Relaxed structures: CoCuAl3

In CoCuAl3, every Cu atom was replaced by Ti or Ag. Each began in the structure of CoCuAl3, and the atoms and the lattice relaxed within its symmetry.

CoAgAl3 (P3m1), held on the lattice of CoCuAl3, relaxed in PBEsol (VASP):
{"group": "P3m1", "cell": {"a": 4.04, "c": 4.894}, "sites": [["Ag", "1c", "2/3", "1/3", 0.1649], ["Al", "1a", 0, 0, 0.3818], ["Al", "1b", "1/3", "2/3", 0.9264], ["Al", "1c", "2/3", "1/3", 0.6629], ["Co", "1a", 0, 0, 0.864]]}
